Relaxed structures from a DFT study of Sb on S's site in ZnS (F-43m)

They can include metastable forms and reference structures, such as a clean host or a free molecule. Learned potentials proposed many of the starting structures, and made any amorphous part.

A periodic cell (S26SbZn27, charge -1), relaxed in r2SCAN:
54
Lattice="-8.0852 0 8.0852 0 8.0852 8.0852 -8.0852 8.0852 0" pbc="T T T"
Zn -5.386 2.703 2.695
Zn -8.087 5.405 2.7
Zn -10.769 8.084 2.697
Zn -0.075 2.775 2.773
Zn -5.319 8.02 2.76
S -4.038 4.045 4.044
S -6.737 6.705 4.074
S -9.469 9.425 4.083
Zn -8.084 2.699 5.406
Zn -2.695 2.701 5.39
Zn -10.777 5.389 5.39
Zn -5.392 5.399 5.386
Zn -13.47 8.084 5.396
Zn -8.086 8.084 5.38
S -6.729 4.078 6.699
S -9.427 6.731 6.741
S -4.037 6.735 6.733
S -12.086 9.422 6.697
S -6.736 9.43 6.733
S -9.432 12.13 6.735
Zn -5.304 2.777 8.006
Zn -0.069 8.017 8.014
Zn -10.762 2.7 8.083
Zn -13.468 5.404 8.08
Zn -8.082 5.376 8.084
Zn -2.691 5.399 8.085
Zn -10.787 8.085 8.082
Zn -5.385 8.088 8.081
Zn -8.085 10.786 8.082
S -9.468 4.078 9.435
S -12.091 6.703 9.427
S -6.735 6.731 9.431
S -9.432 9.431 9.432
S -4.035 9.431 9.434
Sb -14.82 9.458 9.429
S -6.736 12.131 9.432
S -12.084 12.167 9.433
S -9.465 14.785 9.438
Zn -10.781 5.399 10.776
Zn -8.084 8.087 10.782
Zn -10.794 10.784 10.781
Zn -13.474 13.465 10.78
S -9.434 6.736 12.13
S -6.733 9.432 12.131
S -9.43 12.118 12.127
S -12.125 14.815 12.126
S -12.094 9.429 12.158
S -14.821 12.165 12.167
Zn -8.081 5.4 13.477
Zn -10.779 8.099 13.473
Zn -13.471 10.784 13.459
S -9.464 9.429 14.79
S -12.124 12.119 14.823
S -14.813 14.787 14.788

A periodic cell (S26SbZn27, charge +1, atomic moments summing to 1.2 μB), relaxed in r2SCAN:
54
Lattice="-8.0852 0 8.0852 0 8.0852 8.0852 -8.0852 8.0852 0" pbc="T T T"
Zn -5.392 5.387 0.014
Zn -8.069 5.387 2.689
Zn -2.701 5.391 2.707
Zn -0.184 2.89 2.869
Zn -5.234 8.018 2.859
S -4.037 4.026 4.043
S -6.731 6.713 4.067
S -9.447 9.399 4.062
Zn -2.691 2.71 5.391
Zn -10.778 5.391 5.389
Zn -5.373 5.391 5.381
Zn -0.008 5.389 5.397
Zn -2.693 8.043 5.387
Zn -8.061 8.076 5.413
Zn -5.376 10.771 5.419
S -6.764 4.066 6.702
S -9.435 6.737 6.733
S -4.041 6.718 6.745
S -12.105 9.4 6.719
S -6.731 9.427 6.745
S -9.426 12.112 6.741
Zn -5.22 2.89 7.893
Zn -0.166 8.016 7.905
Zn -8.082 5.421 8.083
Zn -2.684 5.39 8.073
Zn -10.757 8.078 8.106
Zn -5.386 8.084 8.084
Zn -8.076 10.776 8.091
Zn -2.722 10.775 8.076
S -9.461 4.063 9.404
S -12.104 6.717 9.438
S -6.736 6.735 9.432
Sb -14.817 9.408 9.435
S -9.423 9.427 9.436
S -4.045 9.429 9.43
S -6.734 12.121 9.433
S -9.442 14.807 9.432
S -12.1 12.138 9.457
Zn -5.39 5.419 10.776
Zn -8.084 8.085 10.78
Zn -2.716 8.082 10.762
Zn -10.751 10.77 10.791
Zn -5.391 10.779 10.775
S -9.422 6.717 12.124
S -6.737 9.428 12.12
S -9.428 12.143 12.12
S -12.121 14.82 12.129
S -12.061 9.45 12.193
S -14.793 12.14 12.154
Zn -5.404 8.082 13.449
Zn -8.092 10.776 13.442
S -9.496 9.457 14.755
S -12.13 12.142 14.827
S -14.816 14.803 14.806

A periodic cell (S26SbZn27, charge +3), relaxed in r2SCAN:
54
Lattice="-8.0852 0 8.0852 0 8.0852 8.0852 -8.0852 8.0852 0" pbc="T T T"
Zn -2.71 5.392 2.721
Zn -0.252 2.964 2.931
Zn -5.182 8.007 2.915
S -4.039 4.017 4.042
S -9.429 9.384 4.047
S -6.735 6.725 4.056
Zn -2.69 2.718 5.392
Zn -10.779 5.399 5.388
Zn -5.359 5.391 5.376
Zn -0.022 5.388 5.403
Zn -2.695 8.014 5.386
Zn -8.052 8.079 5.441
Zn -5.37 10.761 5.45
S -6.779 4.05 6.709
S -9.436 6.736 6.733
S -12.121 9.382 6.738
S -9.42 12.103 6.746
S -4.046 6.71 6.755
S -6.728 9.426 6.753
Zn -5.156 2.961 7.83
Zn -0.232 8.004 7.838
Zn -8.078 5.439 8.086
Zn -2.674 5.389 8.059
Zn -10.728 8.08 8.116
Zn -5.393 8.087 8.094
Zn -8.065 10.77 8.103
Zn -2.755 10.769 8.069
Zn -5.396 13.457 8.104
S -9.457 4.048 9.386
S -12.119 6.732 9.433
S -6.734 6.734 9.431
Sb -14.82 9.348 9.431
S -9.414 9.426 9.44
S -4.051 9.429 9.428
S -6.733 12.123 9.434
S -9.422 14.826 9.437
S -12.108 12.118 9.475
Zn -5.395 5.436 10.772
Zn -8.073 8.086 10.772
Zn -2.742 8.086 10.754
Zn -10.719 10.759 10.797
Zn -5.4 10.774 10.767
Zn -8.062 13.457 10.772
S -9.414 6.71 12.118
S -6.739 9.428 12.114
S -14.777 12.119 12.145
S -9.429 12.155 12.119
S -12.123 14.82 12.127
S -12.048 9.459 12.205
Zn -5.413 8.084 13.422
Zn -8.095 10.772 13.409
S -9.515 9.472 14.735
S -12.131 12.156 14.825
S -14.813 14.819 14.823

A periodic cell (S26SbZn27, charge +3, atomic moments summing to 1.1 μB), relaxed in r2SCAN:
54
Lattice="-8.0852 0 8.0852 0 8.0852 8.0852 -8.0852 8.0852 0" pbc="T T T"
Zn -2.936 5.641 2.923
Zn -5.229 7.93 2.959
Zn -8.325 11.017 3.401
S -4.023 3.996 4.002
S -6.815 6.756 4.028
S -9.507 9.323 4.191
Zn -5.36 5.438 5.289
Zn -10.764 5.384 5.42
Zn -8.085 8.035 5.537
Zn -10.813 10.795 5.458
Zn -5.334 10.773 5.537
Zn -8.086 13.499 5.452
S -6.723 4.084 6.579
S -4.044 6.737 6.687
S -9.436 12.129 6.749
S -9.441 6.666 6.836
S -12.139 9.39 6.757
S -6.73 9.419 6.777
Zn -5.127 3.003 7.794
Zn -0.298 7.807 7.8
Zn -7.959 5.395 8.046
Zn -2.715 5.411 8.05
Zn -2.699 10.654 8.044
Zn -10.735 8.11 8.116
Zn -5.377 8.07 8.083
Zn -8.088 10.779 8.091
Zn -5.409 13.428 8.115
Sb -15.282 9.894 9.159
S -8.966 3.567 9.321
S -6.709 6.71 9.437
S -12.18 6.784 9.421
S -9.421 9.434 9.44
S -4.022 9.4 9.434
S -6.745 12.109 9.434
S -12.11 12.155 9.45
S -9.469 14.8 9.451
Zn -8.056 8.097 10.727
Zn -5.402 10.754 10.726
Zn -5.362 5.439 10.791
Zn -2.746 8.063 10.792
Zn -10.741 10.79 10.757
Zn -8.094 13.434 10.75
S -9.381 6.714 12.098
S -6.715 9.406 12.088
S -12.139 9.499 12.126
S -9.45 12.143 12.116
S -12.11 14.8 12.171
S -14.707 12.183 12.273
Zn -8.074 10.771 13.346
Zn -10.81 8.059 13.389
Zn -5.396 8.091 13.432
S -9.456 9.411 14.681
S -14.781 14.821 14.841
S -12.055 12.131 14.918

A periodic cell (S26SbZn27, atomic moments summing to 0.6 μB), relaxed in r2SCAN:
54
Lattice="-8.0852 0 8.0852 0 8.0852 8.0852 -8.0852 8.0852 0" pbc="T T T"
Zn -5.387 5.387 0
Zn -2.698 5.391 2.702
Zn -5.3 7.989 2.791
S -4.037 4.025 4.045
S -9.42 9.436 4.034
S -6.739 6.692 4.076
Zn -10.779 5.389 5.39
Zn -5.378 5.391 5.383
Zn -0.009 5.391 5.394
Zn -8.069 8.084 5.388
Zn -2.693 8.081 5.388
Zn -10.778 10.777 5.388
Zn -5.373 10.767 5.393
S -6.767 4.085 6.693
S -4.037 6.723 6.734
S -9.44 6.754 6.728
S -12.134 9.435 6.745
S -6.732 9.427 6.738
S -9.433 12.11 6.735
Zn -5.301 2.903 7.991
Zn -0.086 7.991 7.985
Zn -8.09 5.418 8.077
Zn -2.688 5.391 8.074
Zn -10.781 8.085 8.099
Zn -5.383 8.082 8.08
Zn -8.081 10.778 8.086
Zn -2.694 10.767 8.071
S -9.469 4.082 9.403
S -12.094 6.695 9.43
S -6.735 6.737 9.433
Sb -14.821 9.412 9.431
S -9.43 9.427 9.435
S -4.04 9.427 9.43
S -6.735 12.12 9.431
S -9.46 14.779 9.434
S -12.084 12.167 9.464
Zn -5.379 5.42 10.787
Zn -8.088 8.083 10.784
Zn -2.689 8.086 10.763
Zn -10.776 10.767 10.794
Zn -5.391 10.779 10.776
Zn -8.083 13.473 10.779
Zn -8.165 2.903 10.873
S -9.433 6.723 12.129
S -6.737 9.427 12.127
S -9.432 12.124 12.129
S -12.112 14.841 12.137
S -12.092 9.42 12.161
S -14.785 12.172 12.173
Zn -5.403 8.084 13.475
Zn -8.097 10.768 13.471
S -9.464 9.421 14.787
S -12.121 12.123 14.823
S -14.815 14.776 14.788

A periodic cell (S26SbZn27, charge +2, atomic moments summing to 0.6 μB), relaxed in r2SCAN:
54
Lattice="-8.0852 0 8.0852 0 8.0852 8.0852 -8.0852 8.0852 0" pbc="T T T"
Zn -2.702 5.39 2.719
Zn -0.201 2.978 2.902
Zn -5.213 8.004 2.881
S -4.031 4.002 4.041
S -9.401 9.392 4.024
S -6.728 6.707 4.064
Zn -10.775 5.395 5.391
Zn -5.356 5.386 5.374
Zn -2.683 8.034 5.392
Zn -8.041 8.072 5.428
Zn -10.773 10.782 5.392
Zn -5.36 10.761 5.437
Zn -8.101 13.472 5.407
S -6.773 4.062 6.699
S -9.434 6.746 6.733
S -4.037 6.708 6.744
S -6.719 9.422 6.75
S -9.423 12.09 6.741
S -12.142 9.392 6.763
Zn -5.187 2.976 7.878
Zn -0.169 8.008 7.896
Zn -8.075 5.436 8.084
Zn -10.74 8.074 8.123
Zn -5.381 8.079 8.088
Zn -8.065 10.767 8.097
Zn -2.728 10.764 8.069
Zn -10.754 13.476 8.061
Zn -5.39 13.461 8.097
S -9.457 4.059 9.39
S -12.106 6.712 9.436
S -6.731 6.736 9.436
Sb -14.803 9.376 9.445
S -9.416 9.425 9.44
S -4.043 9.428 9.427
S -6.729 12.117 9.43
S -9.429 14.8 9.434
S -12.086 12.139 9.477
Zn -2.72 8.078 10.744
Zn -5.381 5.437 10.78
Zn -8.079 8.083 10.78
Zn -10.73 10.758 10.803
Zn -5.397 10.769 10.768
Zn -8.063 13.458 10.773
S -9.414 6.707 12.124
S -6.737 9.424 12.121
S -9.427 12.148 12.126
S -12.11 14.833 12.133
S -12.051 9.446 12.201
S -14.769 12.141 12.163
Zn -5.414 8.078 13.439
Zn -8.096 10.766 13.43
S -9.492 9.454 14.757
S -12.12 12.146 14.829
S -14.811 14.798 14.808

A periodic cell (S26SbZn27, charge +2, atomic moments summing to 1.8 μB), relaxed in r2SCAN:
54
Lattice="-8.0852 0 8.0852 0 8.0852 8.0852 -8.0852 8.0852 0" pbc="T T T"
Zn -2.692 5.402 2.713
Zn -0.232 2.93 2.927
Zn -5.145 7.846 2.934
S -4.043 4.046 4.037
S -6.765 6.717 4.058
S -9.455 9.402 4.069
Zn -2.695 2.735 5.389
Zn -10.778 5.387 5.389
Zn -5.368 5.401 5.39
Zn -0.019 5.401 5.387
Zn -8.076 8.095 5.437
Zn -2.694 8.082 5.389
Zn -5.392 10.777 5.431
S -6.762 4.062 6.714
S -9.434 6.727 6.73
S -4.039 6.741 6.737
S -12.098 9.4 6.713
S -6.732 9.432 6.748
S -9.425 12.129 6.74
Zn -5.152 2.93 7.85
Zn -0.236 7.849 7.845
Zn -8.078 5.438 8.089
Zn -2.694 5.401 8.061
Zn -10.727 8.094 8.089
Zn -5.392 8.091 8.088
Zn -8.082 10.78 8.087
Zn -2.734 10.777 8.088
Zn -5.396 13.431 8.09
S -9.454 4.062 9.404
S -12.108 6.716 9.398
S -6.733 6.741 9.433
Sb -14.822 9.446 9.429
S -9.42 9.431 9.436
S -4.049 9.431 9.43
S -6.734 12.111 9.433
S -12.1 12.148 9.461
S -9.448 14.801 9.464
Zn -5.393 5.438 10.776
Zn -8.08 8.089 10.775
Zn -2.742 8.096 10.774
Zn -10.735 10.778 10.776
Zn -5.39 10.779 10.778
Zn -8.075 13.433 10.772
S -9.431 6.741 12.129
S -6.738 9.43 12.117
S -12.108 9.46 12.143
S -9.429 12.128 12.13
S -12.118 14.813 12.135
S -14.792 12.146 12.153
Zn -5.394 8.095 13.424
Zn -8.078 10.777 13.433
S -9.447 9.459 14.805
S -12.123 12.127 14.821
S -14.788 14.801 14.805

A periodic cell (S26SbZn27, charge +3, atomic moments summing to 1.1 μB), relaxed in r2SCAN:
54
Lattice="-8.0852 0 8.0852 0 8.0852 8.0852 -8.0852 8.0852 0" pbc="T T T"
Sb -7.328 8.852 1.563
Zn -2.756 0.115 2.749
Zn -5.37 2.729 2.709
Zn -7.983 5.347 2.749
Zn -0.294 2.95 2.933
Zn -5.131 7.815 2.934
S -4.03 4.069 4.075
S -6.735 6.732 4.152
S -9.478 9.451 4.167
Zn -10.768 5.428 5.39
Zn -5.392 10.786 5.395
Zn -2.733 2.76 5.477
Zn -5.343 5.393 5.459
Zn -8.076 8.123 5.51
S -4.01 6.825 6.736
S -9.372 12.175 6.74
S -6.771 4.06 6.755
S -9.444 6.749 6.755
S -12.143 9.409 6.773
S -6.713 9.477 6.76
Zn -5.077 3.037 7.81
Zn -2.729 5.386 7.932
Zn -8.085 5.461 8.105
Zn -10.734 8.113 8.114
Zn -5.394 8.14 8.111
Zn -8.059 10.805 8.111
Zn -2.754 10.822 8.076
Zn -5.368 13.43 8.078
S -9.46 4.065 9.389
S -12.112 6.716 9.393
S -6.732 6.775 9.422
S -9.407 9.452 9.426
S -4.031 9.47 9.436
S -6.708 12.145 9.438
S -12.038 12.223 9.441
S -9.114 15.14 9.534
Zn -5.388 5.478 10.743
Zn -10.784 5.398 10.782
Zn -8.071 8.119 10.769
Zn -10.704 10.805 10.751
S -14.768 12.103 12.049
S -9.428 6.748 12.093
S -12.144 9.497 12.051
S -6.721 9.454 12.107
S -9.426 12.187 12.1
S -12.085 14.833 12.094
Zn -8.069 5.358 13.348
Zn -10.816 8.123 13.352
Zn -5.351 8.127 13.379
Zn -8.05 10.835 13.38
S -9.524 9.547 14.673
S -14.724 14.727 14.67
S -12.124 12.142 14.776
Zn -8.324 7.854 15.406

A periodic cell (S63SbZn64, charge -1), relaxed in r2SCAN:
128
Lattice="-10.7802 0 10.7802 0 10.7802 10.7802 -10.7802 10.7802 0" pbc="T T T"
Zn -5.383 2.693 2.694
Zn -8.087 5.397 2.693
Zn -10.782 8.1 2.696
Zn -13.461 10.781 2.697
Zn -0.078 2.773 2.773
Zn -8.011 10.707 2.767
S -4.048 4.046 4.047
S -6.734 6.734 4.045
S -9.432 9.38 4.095
S -12.184 12.128 4.1
Zn -8.086 2.693 5.397
Zn -2.717 2.697 5.412
Zn -10.785 5.392 5.392
Zn -5.392 5.391 5.388
Zn -13.476 8.084 5.391
Zn -8.088 8.069 5.408
Zn -16.168 10.775 5.392
Zn -10.783 10.781 5.376
S -6.733 4.046 6.732
S -9.442 6.738 6.736
S -4.042 6.737 6.738
S -12.131 9.428 6.742
S -6.733 9.429 6.74
S -14.822 12.116 6.738
S -9.433 12.125 6.734
S -12.132 14.827 6.743
Zn -10.78 2.698 8.101
Zn -5.367 2.697 8.062
Zn -13.475 5.39 8.085
Zn -8.087 5.415 8.062
Zn -16.168 8.084 8.084
Zn -10.786 8.084 8.083
Zn -5.391 8.09 8.085
Zn -18.863 10.781 8.099
Zn -13.477 10.775 8.084
Zn -8.087 10.782 8.079
Zn -10.779 13.474 8.078
Zn -13.473 16.172 8.087
S -9.429 4.097 9.378
S -12.129 6.739 9.431
S -6.732 6.743 9.427
S -14.819 9.428 9.429
S -9.432 9.428 9.432
S -4.046 9.429 9.429
S -17.46 12.128 9.375
S -12.129 12.126 9.431
S -6.737 12.124 9.432
S -14.816 14.827 9.428
S -9.434 14.821 9.432
S -12.13 17.514 9.43
Zn -8.006 2.774 10.702
Zn -0.072 10.709 10.709
Zn -13.46 2.697 10.781
Zn -16.168 5.391 10.775
Zn -10.78 5.376 10.78
Zn -5.367 5.416 10.781
Zn -18.865 8.099 10.779
Zn -13.477 8.084 10.773
Zn -8.086 8.079 10.782
Zn -2.714 8.069 10.782
Zn -16.184 10.782 10.779
Zn -10.782 10.778 10.778
Zn -5.384 10.782 10.783
Zn -13.482 13.474 10.781
Zn -8.084 13.477 10.779
Zn -10.778 16.177 10.782
S -12.182 4.097 12.13
S -14.823 6.737 12.118
S -9.433 6.733 12.128
S -17.464 9.379 12.127
S -12.128 9.428 12.128
S -6.736 9.428 12.128
Sb -20.211 12.142 12.129
S -14.825 12.126 12.128
S -9.433 12.124 12.128
S -4.038 12.125 12.128
S -12.128 14.821 12.127
S -6.736 14.821 12.129
S -17.462 14.879 12.126
S -14.821 17.518 12.138
S -9.433 17.52 12.128
S -12.18 20.159 12.128
Zn -13.498 5.415 13.473
Zn -16.151 8.069 13.472
Zn -10.778 8.079 13.474
Zn -13.481 10.782 13.473
Zn -8.083 10.778 13.477
Zn -16.185 13.477 13.473
Zn -10.781 13.477 13.477
Zn -18.866 16.157 13.475
Zn -13.477 16.172 13.48
Zn -16.169 18.864 13.482
S -12.133 6.743 14.828
S -14.82 9.429 14.827
S -9.432 9.429 14.824
S -12.128 12.124 14.824
S -6.735 12.125 14.825
S -14.819 14.823 14.824
S -9.431 14.821 14.824
S -17.515 17.518 14.825
S -12.131 17.51 14.826
S -14.826 20.208 14.827
S -17.467 12.126 14.874
S -20.215 14.877 14.878
Zn -10.778 5.415 16.192
Zn -13.475 8.089 16.169
Zn -16.151 10.788 16.189
Zn -10.778 10.782 16.177
Zn -18.867 13.477 16.155
Zn -13.477 13.482 16.171
Zn -16.17 16.17 16.17
Zn -18.859 18.864 16.172
S -12.131 9.428 17.514
S -14.823 12.137 17.518
S -9.432 12.126 17.522
S -17.516 14.824 17.522
S -12.129 14.823 17.514
S -20.203 17.518 17.519
S -14.821 17.513 17.518
S -17.513 20.208 17.515
Zn -10.777 8.069 18.846
Zn -13.495 10.787 18.845
Zn -16.169 13.481 18.864
Zn -18.861 16.172 18.864
S -12.178 12.125 20.162
S -14.826 14.823 20.211
S -17.514 17.511 20.21
S -20.212 20.16 20.161

A periodic cell (S63SbZn64, charge +1, atomic moments summing to 1.2 μB), relaxed in r2SCAN:
128
Lattice="-10.7802 0 10.7802 0 10.7802 10.7802 -10.7802 10.7802 0" pbc="T T T"
Zn -8.09 8.084 0.012
Zn -8.084 5.387 2.696
Zn -2.73 5.421 2.704
Zn -10.768 8.084 2.691
Zn -5.368 8.064 2.708
Zn -0.208 2.905 2.889
Zn -7.91 10.708 2.878
S -4.042 4.037 4.045
S -6.735 6.732 4.046
S -9.422 9.406 4.079
S -12.151 12.106 4.068
Zn -2.722 2.706 5.419
Zn -5.389 5.393 5.391
Zn -0.008 5.417 5.422
Zn -13.474 8.088 5.389
Zn -8.072 8.061 5.416
Zn -2.692 8.075 5.389
Zn -10.762 10.774 5.418
Zn -5.344 10.752 5.437
Zn -8.067 13.472 5.429
S -6.735 4.038 6.738
S -9.444 6.737 6.735
S -4.041 6.731 6.739
S -12.13 9.434 6.74
S -6.733 9.421 6.748
S -14.822 12.114 6.739
S -9.429 12.129 6.747
S -12.128 14.819 6.74
Zn -8.076 5.422 8.049
Zn -2.744 10.753 8.036
Zn -5.362 2.706 8.058
Zn -2.695 5.394 8.086
Zn -16.172 8.088 8.087
Zn -10.779 8.092 8.085
Zn -5.391 8.075 8.089
Zn -0.01 8.065 8.066
Zn -13.469 10.781 8.094
Zn -8.08 10.777 8.092
Zn -10.779 13.478 8.095
Zn -5.394 13.476 8.087
Zn -8.084 16.175 8.098
S -9.462 4.078 9.39
S -12.134 6.747 9.427
S -6.74 6.727 9.438
S -14.824 9.435 9.433
S -9.435 9.431 9.433
S -4.048 9.422 9.432
S -17.494 12.107 9.409
S -12.127 12.127 9.434
S -6.737 12.128 9.434
S -14.822 14.818 9.433
S -9.431 14.824 9.435
S -12.127 17.514 9.433
Zn -7.898 2.906 10.568
Zn -0.196 10.706 10.579
Zn -10.784 5.433 10.777
Zn -5.36 5.416 10.773
Zn -13.477 8.092 10.782
Zn -8.082 8.096 10.777
Zn -2.712 8.067 10.771
Zn -16.147 10.776 10.8
Zn -10.778 10.783 10.783
Zn -5.397 10.777 10.775
Zn -13.466 13.477 10.782
Zn -8.087 13.475 10.782
Zn -2.738 13.478 10.762
Zn -10.78 16.167 10.781
Zn -5.403 16.177 10.779
S -12.166 4.075 12.101
S -14.826 6.737 12.118
S -9.434 6.746 12.127
S -17.488 9.41 12.139
S -12.128 9.431 12.126
S -6.737 9.431 12.13
Sb -20.21 12.087 12.13
S -14.815 12.129 12.132
S -9.432 12.127 12.129
S -4.051 12.13 12.124
S -17.493 14.843 12.15
S -12.127 14.824 12.13
S -6.738 14.824 12.127
S -14.819 17.517 12.136
S -9.432 17.516 12.129
S -12.148 20.201 12.123
Zn -8.086 5.429 13.475
Zn -10.784 8.096 13.479
Zn -5.391 8.091 13.473
Zn -13.469 10.777 13.481
Zn -8.087 10.784 13.473
Zn -2.724 10.779 13.461
Zn -16.135 13.472 13.493
Zn -10.778 13.475 13.474
Zn -5.4 13.479 13.475
Zn -13.463 16.175 13.476
S -12.123 6.727 14.82
S -14.814 9.421 14.828
S -9.43 9.431 14.823
S -12.127 12.128 14.823
S -6.737 12.127 14.823
S -14.812 14.839 14.826
S -9.434 14.824 14.822
S -17.515 17.523 14.825
S -12.122 17.532 14.815
S -14.824 20.214 14.823
S -17.429 12.147 14.913
S -20.19 14.845 14.853
Zn -8.087 8.091 16.169
Zn -10.786 10.777 16.163
Zn -5.396 10.782 16.164
Zn -13.475 13.476 16.166
Zn -8.086 13.479 16.161
Zn -16.167 16.177 16.174
Zn -10.782 16.177 16.158
S -12.129 9.421 17.512
S -14.823 12.139 17.518
S -9.436 12.13 17.509
S -17.514 14.839 17.53
S -12.136 14.84 17.502
S -20.203 17.517 17.522
S -14.824 17.527 17.517
S -17.517 20.213 17.515
Zn -8.099 10.778 18.835
Zn -10.8 13.478 18.82
Zn -13.481 16.179 18.86
S -12.22 12.157 20.12
S -14.838 14.84 20.206
S -17.525 17.532 20.219
S -20.217 20.198 20.189

A periodic cell (S63SbZn64, charge +3, atomic moments summing to 1.1 μB), relaxed in r2SCAN:
128
Lattice="-10.7802 0 10.7802 0 10.7802 10.7802 -10.7802 10.7802 0" pbc="T T T"
Zn -2.969 5.674 2.999
Zn -7.81 10.518 3.016
Zn -11.058 13.768 3.376
S -6.735 6.743 4.033
S -4.034 3.994 4.067
S -9.48 9.432 4.054
S -12.213 12.057 4.179
Zn -5.394 5.403 5.4
Zn -13.472 8.076 5.407
Zn -8.083 8.073 5.401
Zn -10.768 10.755 5.503
Zn -13.532 13.475 5.533
Zn -8.045 13.474 5.503
Zn -10.772 16.231 5.532
S -6.716 4.032 6.72
S -4.032 6.736 6.736
S -9.456 6.754 6.718
S -6.736 9.44 6.72
S -12.132 9.402 6.78
S -14.845 12.086 6.796
S -9.421 12.128 6.773
S -12.122 14.822 6.779
Zn -8.016 5.474 7.981
Zn -2.77 10.714 7.984
Zn -5.365 2.719 8.085
Zn -13.462 5.388 8.081
Zn -16.158 8.081 8.097
Zn -10.77 8.082 8.124
Zn -5.394 8.092 8.075
Zn -13.457 10.767 8.13
Zn -8.058 10.776 8.106
Zn -10.766 13.474 8.132
Zn -5.369 13.479 8.118
Zn -13.48 16.186 8.111
Zn -8.059 16.166 8.129
Zn -10.789 18.847 8.081
S -9.397 4.085 9.286
S -6.728 6.746 9.43
S -9.418 9.432 9.443
S -4.046 9.426 9.428
S -17.498 12.103 9.424
S -6.722 12.13 9.444
S -14.816 14.821 9.448
S -12.12 17.523 9.448
S -12.119 6.698 9.469
S -14.816 9.416 9.457
S -12.119 12.126 9.452
S -9.423 14.826 9.451
Zn -7.804 2.986 10.496
Zn -0.289 10.492 10.498
Zn -10.654 5.435 10.704
Zn -2.735 13.351 10.701
Zn -5.346 5.44 10.764
Zn -2.742 8.046 10.766
Zn -13.432 8.105 10.794
Zn -8.064 8.111 10.784
Zn -16.115 10.793 10.788
Zn -10.754 10.79 10.786
Zn -5.401 10.773 10.781
Zn -13.451 13.481 10.79
Zn -8.086 13.464 10.786
Zn -5.393 16.138 10.798
Zn -10.781 16.158 10.788
Zn -8.087 18.816 10.792
Sb -20.683 12.601 11.864
S -11.681 3.602 11.972
S -14.812 6.738 12.116
S -9.419 6.741 12.133
S -12.106 9.444 12.136
S -6.722 9.429 12.14
S -17.537 9.459 12.105
S -14.804 12.127 12.135
S -9.421 12.127 12.14
S -4.037 12.122 12.134
S -12.119 14.822 12.137
S -6.742 14.813 12.136
S -17.486 14.861 12.145
S -9.429 17.508 12.135
S -14.822 17.519 12.156
S -12.166 20.183 12.151
Zn -8.054 5.46 13.472
Zn -16.181 8.104 13.471
Zn -10.757 8.123 13.467
Zn -13.45 10.784 13.481
Zn -8.078 10.781 13.473
Zn -2.752 10.765 13.476
Zn -16.111 13.486 13.461
Zn -10.769 13.472 13.476
Zn -5.42 13.469 13.465
Zn -13.461 16.164 13.479
Zn -8.084 16.156 13.481
Zn -10.784 18.815 13.466
Zn -16.168 18.877 13.495
S -12.067 6.735 14.85
S -14.819 9.434 14.813
S -9.41 9.423 14.826
S -12.115 12.124 14.824
S -6.721 12.114 14.823
S -17.505 12.183 14.835
S -14.821 14.832 14.825
S -9.422 14.816 14.824
S -17.5 17.523 14.846
S -12.132 17.521 14.827
S -14.817 20.205 14.848
S -20.126 14.917 14.961
Zn -10.773 10.771 16.144
Zn -13.465 13.475 16.145
Zn -8.069 13.472 16.145
Zn -10.776 16.163 16.147
Zn -13.474 8.1 16.182
Zn -16.144 10.783 16.182
Zn -16.149 16.179 16.186
Zn -18.844 18.883 16.181
Zn -16.178 21.552 16.175
S -12.109 9.415 17.502
S -9.413 12.111 17.486
S -14.83 12.154 17.502
S -12.134 14.831 17.495
S -14.811 17.514 17.539
S -17.502 20.207 17.538
S -17.475 14.839 17.561
S -20.162 17.545 17.572
Zn -10.771 13.47 18.749
Zn -8.085 10.785 18.826
S -12.162 12.092 20.072
S -14.773 14.822 20.248
S -17.49 17.517 20.24
S -20.18 20.196 20.207
